Relaxed structures: CoNiSi4

One point defect at a time was put into CoNiSi4: Ni vacancy; Co-on-Ni antisite; Co interstitial. The perfect cell has 24 atoms. Its lattice was held, and the atoms relaxed.

A neutral Ni vacancy in CoNiSi4 (Pmmn), 24-atom cell, relaxed in PBEsol (VASP):
{"group": "Fmm2", "cell": {"a": 7.533, "b": 10.682, "c": 15.089}, "sites": [["Co", "4a", 0, 0, 0.1808], ["Co", "4a", 0, 0, 0.6906], ["Co", "8b", 0.25, 0.25, 0.3164], ["Ni", "4a", 0, 0, 0.4386], ["Ni", "8b", 0.25, 0.25, 0.0605], ["Si", "8c", 0, 0.1226, 0.0574], ["Si", "8c", 0, 0.124, 0.5656], ["Si", "8c", 0, 0.1242, 0.3098], ["Si", "8c", 0, 0.1244, 0.8139], ["Si", "16e", 0.2364, 0.1177, 0.9365], ["Si", "16e", 0.2498, 0.126, 0.1896]]}

A neutral Co interstitial in CoNiSi4 (Pmmn), 24-atom cell, relaxed in PBEsol (VASP):
{"group": "Fmm2", "cell": {"a": 7.533, "b": 10.682, "c": 15.089}, "sites": [["Co", "4a", 0, 0, 0.6916], ["Co", "8c", 0, 0.2496, 0.9365], ["Co", "8d", 0.25, 0, 0.0651], ["Ni", "8c", 0, 0.2411, 0.6873], ["Ni", "8d", 0.2462, 0, 0.3113], ["Si", "8c", 0, 0.1263, 0.0609], ["Si", "8c", 0, 0.1263, 0.5561], ["Si", "8c", 0, 0.1275, 0.8185], ["Si", "8c", 0, 0.1288, 0.3127], ["Si", "16e", 0.2364, 0.1287, 0.1856], ["Si", "16e", 0.2498, 0.1249, 0.4392]]}
